Relaxed structures: Ta6NbC7

In Ta6NbC7, every Nb atom was replaced by V, Zr or Hf. Each began in the structure of Ta6NbC7, and the atoms and the lattice relaxed within its symmetry.

Ta6NbC7 (Immm), relaxed in r2SCAN+rVV10:
{"group": "Immm", "cell": {"a": 3.148, "b": 4.461, "c": 22.062}, "sites": [["C", "2d", 0, 0.5, 0], ["C", "4j", 0, 0.5, 0.1428], ["C", "4j", 0, 0.5, 0.2857], ["C", "4j", 0, 0.5, 0.4275], ["Nb", "2a", 0, 0, 0], ["Ta", "4i", 0, 0, 0.143], ["Ta", "4i", 0, 0, 0.2856], ["Ta", "4i", 0, 0, 0.429]]}

Ta6VC7 (Immm), relaxed in PBEsol:
{"group": "Immm", "cell": {"a": 3.112, "b": 4.412, "c": 21.773}, "sites": [["C", "2d", 0, 0.5, 0], ["C", "4j", 0, 0.5, 0.1417], ["C", "4j", 0, 0.5, 0.2867], ["C", "4j", 0, 0.5, 0.4318], ["Ta", "4i", 0, 0, 0.141], ["Ta", "4i", 0, 0, 0.2859], ["Ta", "4i", 0, 0, 0.4307], ["V", "2a", 0, 0, 0]]}

Ta6VC7 (Immm), relaxed in r2SCAN+rVV10:
{"group": "Immm", "cell": {"a": 3.123, "b": 4.427, "c": 21.853}, "sites": [["C", "2d", 0, 0.5, 0], ["C", "4j", 0, 0.5, 0.1417], ["C", "4j", 0, 0.5, 0.2867], ["C", "4j", 0, 0.5, 0.4313], ["Ta", "4i", 0, 0, 0.1411], ["Ta", "4i", 0, 0, 0.2858], ["Ta", "4i", 0, 0, 0.4309], ["V", "2a", 0, 0, 0]]}

Ta6ZrC7 (Immm), relaxed in PBEsol:
{"group": "Immm", "cell": {"a": 3.158, "b": 4.473, "c": 22.113}, "sites": [["C", "2d", 0, 0.5, 0], ["C", "4j", 0, 0.5, 0.1436], ["C", "4j", 0, 0.5, 0.2851], ["C", "4j", 0, 0.5, 0.4253], ["Ta", "4i", 0, 0, 0.1445], ["Ta", "4i", 0, 0, 0.2853], ["Ta", "4i", 0, 0, 0.4279], ["Zr", "2a", 0, 0, 0]]}

Ta6ZrC7 (Immm), relaxed in r2SCAN+rVV10:
{"group": "Immm", "cell": {"a": 3.17, "b": 4.49, "c": 22.193}, "sites": [["C", "2d", 0, 0.5, 0], ["C", "4j", 0, 0.5, 0.1436], ["C", "4j", 0, 0.5, 0.285], ["C", "4j", 0, 0.5, 0.4251], ["Ta", "4i", 0, 0, 0.1446], ["Ta", "4i", 0, 0, 0.2852], ["Ta", "4i", 0, 0, 0.4278], ["Zr", "2a", 0, 0, 0]]}

Ta6HfC7 (Immm), relaxed in PBEsol:
{"group": "Immm", "cell": {"a": 3.153, "b": 4.464, "c": 22.07}, "sites": [["C", "2d", 0, 0.5, 0], ["C", "4j", 0, 0.5, 0.1435], ["C", "4j", 0, 0.5, 0.2852], ["C", "4j", 0, 0.5, 0.4264], ["Hf", "2a", 0, 0, 0], ["Ta", "4i", 0, 0, 0.1442], ["Ta", "4i", 0, 0, 0.2853], ["Ta", "4i", 0, 0, 0.428]]}

Ta6HfC7 (Immm), relaxed in r2SCAN+rVV10:
{"group": "Immm", "cell": {"a": 3.164, "b": 4.48, "c": 22.142}, "sites": [["C", "2d", 0, 0.5, 0], ["C", "4j", 0, 0.5, 0.1435], ["C", "4j", 0, 0.5, 0.2852], ["C", "4j", 0, 0.5, 0.4264], ["Hf", "2a", 0, 0, 0], ["Ta", "4i", 0, 0, 0.1442], ["Ta", "4i", 0, 0, 0.2852], ["Ta", "4i", 0, 0, 0.428]]}
